Computed properties of In5GaP6 (Pm)

In5GaP6 was modelled from In5GaAs6 (Pm; itself made from InAs by substitution) by replacing As by P.

How was it computed?
The geometry is from PBE (Quantum ESPRESSO, 50 Ry cutoff) under symmetry constraints. Single-point runs followed with the hybrid HSE06 (VASP). Values from the machine-learned potential PET-OMat-S follow a separate relaxation.

Computing times, on virtual CPUs of a shared server
Method | k-points | One run
PBE (Quantum ESPRESSO) | 3×6×2 | 2.5 min on 8 CPUs
mBJ (VASP) | 3×6×2 | not given
HSE06 (VASP) | 2×3×1 | not given
PET-OMat-S | n/a | under 1 s on 1 CPU
One run is the wall time to compute the 12-atom cell from scratch, at fixed geometry with those k-points, plus any analysis of its bands, orbitals and charges, which differs between methods.

The formation energy's elemental references include orthorhombic P.

What does the calculation predict?
Method | Band gap (eV) | Formation energy (eV/atom) | Volume per atom (Å³) | Bulk modulus (GPa)
PBE | 0.47 | −0.258 | 25.40 | n/a
HSE06 | 1.33 | n/a | n/a | n/a
PET-OMat-S | n/a | −0.251 | 25.46 | 61

In PBE the gap is direct; the valence edge is mainly P p; the conduction edge is mainly In s and P s. The tight-binding model GFN1-xTB has no result, as it failed a test of convergence.

What is known of its stability?
At 0 K, PET-OMat-S finds no imaginary vibration in a supercell of 24 atoms.

Where are the atoms?
Monoclinic, Pm (No. 6), with a = 7.202 Å, b = 4.157 Å, c = 10.182 Å, β = 90.0°
Ga 1a (0.334, 0, 0.5830)
P 1a (0.001, 0, 0.9959), 1b (0.498, 1/2, 0.0051), 1a (0.652, 0, 0.6635), 1b (0.835, 1/2, 0.3324), 1b (0.181, 1/2, 0.6566), 1a (0.332, 0, 0.3473)
In 1b (0.170, 1/2, 0.9096), 1a (0.663, 0, 0.9168), 1b (0.834, 1/2, 0.5836), 1a (0.003, 0, 0.2490), 1b (0.497, 1/2, 0.2571)

In has 4 P at 2.55 to 2.61 Å; Ga has 4 P at 2.40 to 2.47 Å.